Monoclinic InGa4BP6 from first principles

The starting structure is that of GaP (F-43m), with 1/6 of the Ga replaced by B and 1/6 of the Ga replaced by In in one ordered arrangement.

Structure relaxed by HSE06 in the program VASP. Relaxed separately: r2SCAN (VASP) and the machine-learned potential MACE-MPA-0.

Computing times, on virtual CPUs of a shared Intel Xeon server
Method | k-points | One run
HSE06 (VASP) | 3×2×3 | 7.1 min on 8 CPUs
r2SCAN (VASP) | 6×4×6 | 2.9 min on 6 CPUs
LAK (VASP) | 6×4×6 | 5.9 min on 4 CPUs
r2SCAN-L (VASP) | 6×4×6 | 4.7 min on 4 CPUs
HSEsol (VASP) | 4×2×4 | 8.7 min on 16 CPUs
MACE-MPA-0 | n/a | under 1 s on 1 CPU
One run is the wall time to compute the 12-atom cell from scratch, at fixed geometry with those k-points, plus any analysis of its bands, orbitals and charges, which differs between methods. Semilocal runs correct the energies, forces and stresses of HSE06 (VASP) for a coarse k-mesh, and a single run's time leaves them out.

The formation energy's elemental references include orthorhombic P. The HSE06 k-mesh is coarse, which can put its gap about 0.1 eV off.

The crystal is monoclinic (Cm). Its primitive cell in fractional coordinates:
a, b, c = 3.799, 6.619, 10.102 Å; α, β, γ = 109.05°, 100.84°, 90°
B 0.8334 0.178 0.6669
P 0.1302 0.1309 0.2603
P 0.6256 0.6197 0.2511
P 0.7964 0.4328 0.5928
P 0.9409 0.2895 0.8817
P 0.2996 0.9938 0.5992
P 0.455 0.773 0.9099
Ga 0.4955 0.4882 0.991
Ga 0.672 0.3343 0.344
Ga 0.171 0.838 0.3421
Ga 0.3324 0.6624 0.6649
In 0.9981 0.0094 0.9961

In has 4 P at 2.43 to 2.47 Å; Ga has 4 P at 2.28 to 2.49 Å; B has 4 P at 2.01 to 2.24 Å.

Property | HSE06 | r2SCAN | MACE-MPA-0
Band gap (eV) | 1.38 | 0.83 | n/a
Formation energy (eV/atom) | −0.305 | −0.325 | −0.223
Volume per atom (Å³) | 19.61 | 19.63 | 20.28
Bulk modulus (GPa) | n/a | n/a | 77
Harmonic-mean electron mass (m_e) | n/a | 0.230 | n/a
Harmonic-mean hole mass (m_e) | n/a | 0.24 | n/a

In HSE06 the gap is direct; the valence edge is mainly P p.

At 0 K, MACE-MPA-0 finds no imaginary vibration in a supercell of 48 atoms.